La6Al2NO (Fm-3m)

The starting structure is a calculated one from the Alexandria database (agm002347119).

We optimised the atoms and lattice with plane-wave PBEsol in VASP, keeping the symmetry. For comparison we relaxed it with the machine-learned potential PET-OMAD-S.

Computing times, on virtual CPUs of a shared Intel Xeon server
Method | k-points | One run
PBEsol (VASP) | 6×6×6 | 3.9 min on 2 CPUs
r2SCAN (VASP) | 6×6×6 | 2.9 min on 4 CPUs
HSE06 (VASP) | 6×6×6 | 20 min on 16 CPUs
PET-OMAD-S | n/a | under 1 s on 1 CPU
One run is the wall time to compute the 10-atom cell from scratch, at fixed geometry with those k-points, plus any analysis of its bands, orbitals and charges, which differs between methods. HSE06 (VASP) takes its exact exchange from every second k-point along each axis.

The thermal expansion is from quasi-harmonic theory to first order, for the perfect crystal. Against 85 measured crystals, PBEsol's mean coefficient was typically 8% off in insulators and 12% in metals, mostly too low, and one time in ten a quarter off or more. The phonons were computed in supercells, with k-meshes of their own and a smearing of 0.3 eV. The heat capacity is that of harmonic phonons and any free electrons at the static lattice, with the work of expansion. Against 97 measured crystals, PBEsol's heat capacity was typically 1.5% off, and one time in ten 5% or more. The k-mesh alone can make changes of about 3% in the density of states, so its trend here is hardly resolved.

Property | Method and value
Formation energy (eV/atom) | PBEsol gives −1.118
Volume per atom (Å³) | PBEsol gives 24.93, PET-OMAD-S gives 25.54
Mean linear thermal expansion coefficient at 300 K (10⁻⁶/K) | PBEsol gives 8.37
Heat capacity at constant pressure at 300 K (J/(K·mol of atoms)) | PBEsol gives 24.0

It has no band gap in PBEsol, and the states at the Fermi level are mainly La d. It has none in HSE06 either. r2SCAN-L in the program VASP has no result, as it failed a test of convergence.

At 0 K, PBEsol finds no imaginary vibration at the zone centre, though PET-OMAD-S finds a vibration that is very soft or unstable.

The crystal is cubic (Fm-3m). Its primitive cell in extended XYZ format, in Å:
10
Lattice="0 4.9956 4.9956 4.9956 0 4.9956 4.9956 4.9956 0" pbc="T T T"
N 4.996 4.996 4.996
O 0 0 0
Al 2.498 2.498 2.498
Al 7.493 7.493 7.493
La 2.515 4.996 4.996
La 7.476 4.996 4.996
La 4.996 2.515 4.996
La 4.996 7.476 4.996
La 4.996 4.996 2.515
La 4.996 4.996 7.476